Relaxed structures: CoB

Shear strain was applied to CoB between [100] and [010]. The strain is the decrease of the right angle between them, in hundredths of a radian. Only the atoms relaxed in the strained cells.

CoB (Pnma), +1.5% shear strain between [100] and [010], relaxed in r2SCAN (VASP):
{"group": "P2_1/c", "cell": {"a": 3.044, "b": 3.886, "c": 5.116, "beta": 90.86}, "sites": [["B", "4e", 0.2498, 0.6252, 0.9678], ["Co", "4e", 0.2499, 0.1276, 0.8229]]}

CoB (Pnma), +1.5% shear strain between [100] and [010], relaxed in PBEsol (VASP):
{"group": "P2_1/c", "cell": {"a": 3.05, "b": 3.884, "c": 5.078, "beta": 90.86}, "sites": [["B", "4e", 0.2498, 0.6264, 0.9674], ["Co", "4e", 0.2499, 0.1284, 0.8234]]}

CoB (Pnma), +3% shear strain between [100] and [010], relaxed in r2SCAN (VASP):
{"group": "P2_1/c", "cell": {"a": 3.045, "b": 3.886, "c": 5.116, "beta": 91.72}, "sites": [["B", "4e", 0.2495, 0.6252, 0.9679], ["Co", "4e", 0.2498, 0.1277, 0.8229]]}

CoB (Pnma), +3% shear strain between [100] and [010], relaxed in PBEsol (VASP):
{"group": "P2_1/c", "cell": {"a": 3.05, "b": 3.884, "c": 5.078, "beta": 91.72}, "sites": [["B", "4e", 0.2495, 0.6264, 0.9675], ["Co", "4e", 0.2498, 0.1285, 0.8234]]}

CoB (Pnma), +4.5% shear strain between [100] and [010], relaxed in r2SCAN (VASP):
{"group": "P2_1/c", "cell": {"a": 3.045, "b": 3.886, "c": 5.117, "beta": 92.58}, "sites": [["B", "4e", 0.2493, 0.6251, 0.9681], ["Co", "4e", 0.2498, 0.1277, 0.823]]}

CoB (Pnma), +4.5% shear strain between [100] and [010], relaxed in PBEsol (VASP):
{"group": "P2_1/c", "cell": {"a": 3.05, "b": 3.884, "c": 5.079, "beta": 92.58}, "sites": [["B", "4e", 0.2493, 0.6263, 0.9677], ["Co", "4e", 0.2497, 0.1286, 0.8235]]}
